Relaxed structures: Mg2ScBiO6

In Mg2ScBiO6, one Sc atom in 7 was replaced by Y, Sn or Hf. All runs used one cell of 70 atoms, in which the atoms and the lattice relaxed.

Mg2ScBiO6 (R3), relaxed in r2SCAN+D3(BJ)-ATM:
{"group": "R3", "cell": {"a": 5.282, "c": 14.197}, "sites": [["Bi", "3a", 0, 0, 0.9999], ["Mg", "3a", 0, 0, 0.2929], ["Mg", "3a", 0, 0, 0.7924], ["O", "9b", 0.0017, 0.3011, 0.3977], ["O", "9b", 0.0031, 0.7009, 0.898], ["Sc", "3a", 0, 0, 0.5044]]}

Y substituting for Sc in Mg2ScBiO6 (R3), 1 in 7, relaxed in r2SCAN:
{"group": "R3", "cell": {"a": 14.051, "c": 14.273}, "sites": [["Bi", "3a", 0, 0, 0], ["Bi", "9b", 0.0487, 0.8101, 0.6674], ["Bi", "9b", 0.1421, 0.4258, 0], ["Mg", "3a", 0, 0, 0.2073], ["Mg", "3a", 0, 0, 0.7089], ["Mg", "9b", 0.0475, 0.8098, 0.8742], ["Mg", "9b", 0.0488, 0.8077, 0.3723], ["Mg", "9b", 0.1409, 0.4251, 0.2081], ["Mg", "9b", 0.1445, 0.429, 0.7073], ["O", "9b", 0.0051, 0.6814, 0.7679], ["O", "9b", 0.0153, 0.3433, 0.6023], ["O", "9b", 0.0372, 0.4667, 0.7688], ["O", "9b", 0.0378, 0.1473, 0.9351], ["O", "9b", 0.0412, 0.131, 0.6052], ["O", "9b", 0.0512, 0.4895, 0.4356], ["O", "9b", 0.0588, 0.4724, 0.102], ["O", "9b", 0.0607, 0.1512, 0.271], ["O", "9b", 0.1284, 0.0858, 0.1017], ["O", "9b", 0.1331, 0.7665, 0.2695], ["O", "9b", 0.1374, 0.748, 0.9339], ["O", "9b", 0.1471, 0.1097, 0.7689], ["O", "9b", 0.1571, 0.7711, 0.602], ["O", "9b", 0.165, 0.1002, 0.4345], ["Sc", "9b", 0.0477, 0.8096, 0.1623], ["Sc", "9b", 0.1429, 0.4284, 0.4953], ["Y", "3a", 0, 0, 0.4901]]}

Y substituting for Sc in Mg2ScBiO6 (R3), 1 in 7, relaxed in PBEsol:
{"group": "R3", "cell": {"a": 14.054, "c": 14.264}, "sites": [["Bi", "3a", 0, 0, 0.9996], ["Bi", "9b", 0.0487, 0.8102, 0.6671], ["Bi", "9b", 0.1421, 0.4259, 0.9997], ["Mg", "3a", 0, 0, 0.2075], ["Mg", "3a", 0, 0, 0.7093], ["Mg", "9b", 0.0475, 0.8098, 0.8744], ["Mg", "9b", 0.0488, 0.8077, 0.3726], ["Mg", "9b", 0.1409, 0.4251, 0.2083], ["Mg", "9b", 0.1444, 0.4291, 0.7076], ["O", "9b", 0.0055, 0.6813, 0.7684], ["O", "9b", 0.0164, 0.3439, 0.6019], ["O", "9b", 0.0372, 0.1477, 0.9347], ["O", "9b", 0.0372, 0.4672, 0.7692], ["O", "9b", 0.0406, 0.1298, 0.6048], ["O", "9b", 0.0515, 0.4895, 0.4361], ["O", "9b", 0.0583, 0.4719, 0.1025], ["O", "9b", 0.0617, 0.1518, 0.2705], ["O", "9b", 0.1285, 0.0863, 0.1021], ["O", "9b", 0.1325, 0.7667, 0.269], ["O", "9b", 0.1371, 0.747, 0.9336], ["O", "9b", 0.1476, 0.1097, 0.7693], ["O", "9b", 0.1582, 0.7718, 0.6016], ["O", "9b", 0.1645, 0.0997, 0.435], ["Sc", "9b", 0.0477, 0.8096, 0.162], ["Sc", "9b", 0.1429, 0.4284, 0.495], ["Y", "3a", 0, 0, 0.49]]}

Sn substituting for Sc in Mg2ScBiO6 (R3), 1 in 7, relaxed in r2SCAN:
{"group": "R3", "cell": {"a": 14.039, "c": 14.247}, "sites": [["Bi", "3a", 0, 0, 0.9999], ["Bi", "9b", 0.0473, 0.8084, 0.6657], ["Bi", "9b", 0.1418, 0.4283, 0.9985], ["Mg", "3a", 0, 0, 0.2072], ["Mg", "3a", 0, 0, 0.7108], ["Mg", "9b", 0.0477, 0.8098, 0.8738], ["Mg", "9b", 0.0484, 0.8097, 0.3735], ["Mg", "9b", 0.1414, 0.4261, 0.2069], ["Mg", "9b", 0.1428, 0.4286, 0.707], ["O", "9b", 0.003, 0.6797, 0.7694], ["O", "9b", 0.0155, 0.3423, 0.6021], ["O", "9b", 0.0325, 0.4661, 0.7685], ["O", "9b", 0.0388, 0.1483, 0.9358], ["O", "9b", 0.039, 0.1259, 0.6004], ["O", "9b", 0.0514, 0.4896, 0.4354], ["O", "9b", 0.0589, 0.4726, 0.1023], ["O", "9b", 0.0622, 0.151, 0.2695], ["O", "9b", 0.1289, 0.0846, 0.1021], ["O", "9b", 0.1342, 0.7696, 0.269], ["O", "9b", 0.1372, 0.747, 0.9364], ["O", "9b", 0.1464, 0.1092, 0.7689], ["O", "9b", 0.1505, 0.0917, 0.4371], ["O", "9b", 0.1584, 0.7702, 0.6022], ["Sc", "9b", 0.0469, 0.8091, 0.1619], ["Sc", "9b", 0.1432, 0.4289, 0.4956], ["Sn", "3a", 0, 0, 0.4987]]}

Sn substituting for Sc in Mg2ScBiO6 (R3), 1 in 7, relaxed in PBEsol:
{"group": "R3", "cell": {"a": 14.055, "c": 14.23}, "sites": [["Bi", "3a", 0, 0, 0.9995], ["Bi", "9b", 0.0473, 0.8084, 0.6656], ["Bi", "9b", 0.1418, 0.4282, 0.9979], ["Mg", "3a", 0, 0, 0.2073], ["Mg", "3a", 0, 0, 0.7114], ["Mg", "9b", 0.0477, 0.8098, 0.874], ["Mg", "9b", 0.0485, 0.8096, 0.3737], ["Mg", "9b", 0.1413, 0.426, 0.2069], ["Mg", "9b", 0.1428, 0.4286, 0.7073], ["O", "9b", 0.0036, 0.6799, 0.7696], ["O", "9b", 0.0166, 0.3428, 0.6017], ["O", "9b", 0.0328, 0.4667, 0.7689], ["O", "9b", 0.0381, 0.1486, 0.9353], ["O", "9b", 0.0387, 0.1257, 0.6009], ["O", "9b", 0.0519, 0.4897, 0.4356], ["O", "9b", 0.0584, 0.4723, 0.1026], ["O", "9b", 0.0634, 0.1515, 0.2693], ["O", "9b", 0.129, 0.0852, 0.1023], ["O", "9b", 0.1336, 0.7695, 0.2688], ["O", "9b", 0.1365, 0.746, 0.9359], ["O", "9b", 0.147, 0.1093, 0.7692], ["O", "9b", 0.1513, 0.0921, 0.4376], ["O", "9b", 0.1589, 0.7707, 0.6019], ["Sc", "9b", 0.0469, 0.8091, 0.1616], ["Sc", "9b", 0.1431, 0.4286, 0.4953], ["Sn", "3a", 0, 0, 0.4983]]}

Sn substituting for Sc in Mg2ScBiO6 (R3), 1 in 7, relaxed in r2SCAN+D3(BJ)-ATM:
{"group": "R3", "cell": {"a": 14.006, "c": 14.201}, "sites": [["Bi", "3a", 0, 0, 0.9997], ["Bi", "9b", 0.0473, 0.8084, 0.6654], ["Bi", "9b", 0.1419, 0.4283, 0.9985], ["Mg", "3a", 0, 0, 0.2071], ["Mg", "3a", 0, 0, 0.7107], ["Mg", "9b", 0.0478, 0.8098, 0.8736], ["Mg", "9b", 0.0485, 0.8096, 0.3735], ["Mg", "9b", 0.1413, 0.426, 0.2069], ["Mg", "9b", 0.1428, 0.4286, 0.707], ["O", "9b", 0.0028, 0.6796, 0.7697], ["O", "9b", 0.0154, 0.3421, 0.6022], ["O", "9b", 0.0325, 0.466, 0.7684], ["O", "9b", 0.0384, 0.1257, 0.6004], ["O", "9b", 0.0391, 0.1486, 0.9358], ["O", "9b", 0.0511, 0.4895, 0.4356], ["O", "9b", 0.0591, 0.4728, 0.1024], ["O", "9b", 0.062, 0.1508, 0.2696], ["O", "9b", 0.1289, 0.0844, 0.1023], ["O", "9b", 0.1343, 0.7701, 0.2691], ["O", "9b", 0.1372, 0.7471, 0.9364], ["O", "9b", 0.1461, 0.1091, 0.769], ["O", "9b", 0.1507, 0.092, 0.437], ["O", "9b", 0.1587, 0.7699, 0.6022], ["Sc", "9b", 0.0468, 0.8091, 0.1618], ["Sc", "9b", 0.1433, 0.429, 0.4955], ["Sn", "3a", 0, 0, 0.4986]]}

Hf substituting for Sc in Mg2ScBiO6 (R3), 1 in 7, relaxed in r2SCAN:
{"group": "R3", "cell": {"a": 14.04, "c": 14.268}, "sites": [["Bi", "3a", 0, 0, 0], ["Bi", "9b", 0.0476, 0.8088, 0.6668], ["Bi", "9b", 0.1415, 0.4277, 0.9983], ["Hf", "3a", 0, 0, 0.4977], ["Mg", "3a", 0, 0, 0.2068], ["Mg", "3a", 0, 0, 0.7113], ["Mg", "9b", 0.0477, 0.8097, 0.8741], ["Mg", "9b", 0.0482, 0.8093, 0.3732], ["Mg", "9b", 0.141, 0.4263, 0.207], ["Mg", "9b", 0.143, 0.4288, 0.7072], ["O", "9b", 0.0032, 0.6798, 0.7691], ["O", "9b", 0.0164, 0.3422, 0.6018], ["O", "9b", 0.0331, 0.4662, 0.7688], ["O", "9b", 0.0386, 0.1483, 0.9355], ["O", "9b", 0.04, 0.1268, 0.6014], ["O", "9b", 0.0514, 0.4896, 0.4354], ["O", "9b", 0.0587, 0.473, 0.1022], ["O", "9b", 0.0628, 0.1513, 0.269], ["O", "9b", 0.1291, 0.085, 0.1019], ["O", "9b", 0.1346, 0.7683, 0.2687], ["O", "9b", 0.1363, 0.7464, 0.936], ["O", "9b", 0.1466, 0.1091, 0.7687], ["O", "9b", 0.1494, 0.091, 0.4364], ["O", "9b", 0.1577, 0.7704, 0.6021], ["Sc", "9b", 0.0472, 0.8093, 0.1626], ["Sc", "9b", 0.1431, 0.4283, 0.4961]]}

Hf substituting for Sc in Mg2ScBiO6 (R3), 1 in 7, relaxed in PBEsol:
{"group": "R3", "cell": {"a": 14.054, "c": 14.25}, "sites": [["Bi", "3a", 0, 0, 0.0005], ["Bi", "9b", 0.0472, 0.239, 0.6687], ["Bi", "9b", 0.1421, 0.7143, 0.0002], ["Hf", "3a", 0, 0, 0.5024], ["Mg", "3a", 0, 0, 0.2883], ["Mg", "3a", 0, 0, 0.7932], ["Mg", "9b", 0.0475, 0.2378, 0.9591], ["Mg", "9b", 0.0481, 0.2404, 0.4595], ["Mg", "9b", 0.1426, 0.7149, 0.2931], ["Mg", "9b", 0.143, 0.7144, 0.7924], ["O", "9b", 0.0077, 0.3239, 0.0651], ["O", "9b", 0.013, 0.6704, 0.8973], ["O", "9b", 0.032, 0.5646, 0.065], ["O", "9b", 0.0381, 0.891, 0.231], ["O", "9b", 0.0436, 0.9144, 0.8978], ["O", "9b", 0.0543, 0.5624, 0.7316], ["O", "9b", 0.0572, 0.5877, 0.3976], ["O", "9b", 0.0584, 0.9092, 0.5635], ["O", "9b", 0.126, 0.0394, 0.3987], ["O", "9b", 0.1334, 0.3665, 0.5644], ["O", "9b", 0.1392, 0.3916, 0.2308], ["O", "9b", 0.1488, 0.0381, 0.0649], ["O", "9b", 0.1518, 0.0634, 0.7313], ["O", "9b", 0.1562, 0.3851, 0.8976], ["Sc", "9b", 0.048, 0.2383, 0.1707], ["Sc", "9b", 0.1427, 0.7138, 0.5043]]}

Hf substituting for Sc in Mg2ScBiO6 (R3), 1 in 7, relaxed in r2SCAN+D3(BJ)-ATM:
{"group": "R3", "cell": {"a": 14.007, "c": 14.222}, "sites": [["Bi", "3a", 0, 0, 0.9998], ["Bi", "9b", 0.0476, 0.8088, 0.6668], ["Bi", "9b", 0.1415, 0.4277, 0.9979], ["Hf", "3a", 0, 0, 0.4975], ["Mg", "3a", 0, 0, 0.2067], ["Mg", "3a", 0, 0, 0.7113], ["Mg", "9b", 0.0477, 0.8097, 0.8741], ["Mg", "9b", 0.0481, 0.8093, 0.3732], ["Mg", "9b", 0.1411, 0.4265, 0.2068], ["Mg", "9b", 0.1429, 0.4288, 0.7072], ["O", "9b", 0.003, 0.6798, 0.7691], ["O", "9b", 0.0167, 0.3419, 0.6019], ["O", "9b", 0.0332, 0.4661, 0.7689], ["O", "9b", 0.0387, 0.1485, 0.9355], ["O", "9b", 0.04, 0.1268, 0.6016], ["O", "9b", 0.0512, 0.4896, 0.4355], ["O", "9b", 0.0589, 0.4733, 0.1023], ["O", "9b", 0.0631, 0.1511, 0.269], ["O", "9b", 0.1292, 0.0848, 0.1019], ["O", "9b", 0.1349, 0.7683, 0.2687], ["O", "9b", 0.1358, 0.7462, 0.936], ["O", "9b", 0.1464, 0.1091, 0.7687], ["O", "9b", 0.1496, 0.0913, 0.4366], ["O", "9b", 0.1575, 0.7702, 0.6022], ["Sc", "9b", 0.0472, 0.8094, 0.1625], ["Sc", "9b", 0.143, 0.4281, 0.496]]}
